Relaxed structures: KLiNb2O6

Biaxial strain was applied to KLiNb2O6 in the (001) plane. Positive strain is tensile. Indices refer to the conventional cell of the ordered crystal (C2). The atoms and the rest of the lattice relaxed, so that the only stress is the imposed one.

KLiNb2O6 (C2), +0.8% biaxial strain in the (001) plane, relaxed in r2SCAN (VASP):
{"group": "C2", "cell": {"a": 5.307, "b": 9.7, "c": 5.475, "beta": 91.76}, "sites": [["K", "2b", 0, 0.4277, 0.5], ["Li", "2b", 0, 0.724, 0.5], ["Nb", "2a", 0, 0.1421, 0], ["Nb", "2a", 0, 0.8208, 0], ["O", "4c", 0.1257, 0.9822, 0.1892], ["O", "4c", 0.2362, 0.7004, 0.2197], ["O", "4c", 0.2461, 0.2601, 0.2209]]}

KLiNb2O6 (C2), +0.8% biaxial strain in the (001) plane, relaxed in PBEsol (VASP):
{"group": "C2", "cell": {"a": 5.29, "b": 9.653, "c": 5.48, "beta": 92.08}, "sites": [["K", "2b", 0, 0.4252, 0.5], ["Li", "2b", 0, 0.7267, 0.5], ["Nb", "2a", 0, 0.1424, 0], ["Nb", "2a", 0, 0.8206, 0], ["O", "4c", 0.1235, 0.982, 0.1913], ["O", "4c", 0.2366, 0.7007, 0.2193], ["O", "4c", 0.2454, 0.2598, 0.2205]]}

KLiNb2O6 (C2), +1.6% biaxial strain in the (001) plane, relaxed in r2SCAN (VASP):
{"group": "C2", "cell": {"a": 5.349, "b": 9.777, "c": 5.468, "beta": 91.85}, "sites": [["K", "2b", 0, 0.4237, 0.5], ["Li", "2b", 0, 0.7232, 0.5], ["Nb", "2a", 0, 0.1421, 0], ["Nb", "2a", 0, 0.8215, 0], ["O", "4c", 0.1287, 0.9828, 0.186], ["O", "4c", 0.2413, 0.7031, 0.2196], ["O", "4c", 0.2485, 0.7589, 0.7782]]}

KLiNb2O6 (C2), +1.6% biaxial strain in the (001) plane, relaxed in PBEsol (VASP):
{"group": "C2", "cell": {"a": 5.332, "b": 9.73, "c": 5.475, "beta": 92.43}, "sites": [["K", "2b", 0, 0.4191, 0.5], ["Li", "2b", 0, 0.7224, 0.5], ["Nb", "2a", 0, 0.1432, 0], ["Nb", "2a", 0, 0.822, 0], ["O", "4c", 0.1287, 0.9834, 0.1872], ["O", "4c", 0.243, 0.7042, 0.2193], ["O", "4c", 0.2478, 0.7591, 0.7787]]}

KLiNb2O6 (C2), +2.4% biaxial strain in the (001) plane, relaxed in r2SCAN (VASP):
{"group": "C2", "cell": {"a": 5.392, "b": 9.854, "c": 5.459, "beta": 92.03}, "sites": [["K", "2b", 0, 0.418, 0.5], ["Li", "2b", 0, 0.718, 0.5], ["Nb", "2a", 0, 0.1427, 0], ["Nb", "2a", 0, 0.8232, 0], ["O", "4c", 0.1341, 0.9843, 0.1814], ["O", "4c", 0.2411, 0.7582, 0.777], ["O", "4c", 0.2481, 0.7065, 0.2196]]}

KLiNb2O6 (C2), +2.4% biaxial strain in the (001) plane, relaxed in PBEsol (VASP):
{"group": "C2", "cell": {"a": 5.374, "b": 9.807, "c": 5.466, "beta": 92.48}, "sites": [["K", "2b", 0, 0.4149, 0.5], ["Li", "2b", 0, 0.7195, 0.5], ["Nb", "2a", 0, 0.1435, 0], ["Nb", "2a", 0, 0.8231, 0], ["O", "4c", 0.1326, 0.9843, 0.1832], ["O", "4c", 0.2419, 0.7581, 0.7778], ["O", "4c", 0.2484, 0.7071, 0.2192]]}

KLiNb2O6 (C2), +2.4% biaxial strain in the (001) plane, other dimensions held, relaxed in r2SCAN (VASP):
{"group": "C2", "cell": {"a": 5.392, "b": 9.854, "c": 5.48, "beta": 91.21}, "sites": [["K", "2b", 0, 0.4201, 0.5], ["Li", "2b", 0, 0.721, 0.5], ["Nb", "2a", 0, 0.142, 0], ["Nb", "2a", 0, 0.8226, 0], ["O", "4c", 0.1324, 0.9835, 0.1801], ["O", "4c", 0.2426, 0.7571, 0.7772], ["O", "4c", 0.2466, 0.7065, 0.2192]]}

KLiNb2O6 (C2), +2.4% biaxial strain in the (001) plane, other dimensions held, relaxed in PBEsol (VASP):
{"group": "C2", "cell": {"a": 5.374, "b": 9.807, "c": 5.479, "beta": 91.37}, "sites": [["K", "2b", 0, 0.4174, 0.5], ["Li", "2b", 0, 0.7216, 0.5], ["Nb", "2a", 0, 0.1428, 0], ["Nb", "2a", 0, 0.8226, 0], ["O", "4c", 0.1305, 0.9837, 0.1819], ["O", "4c", 0.2442, 0.7569, 0.7778], ["O", "4c", 0.2461, 0.7072, 0.2191]]}
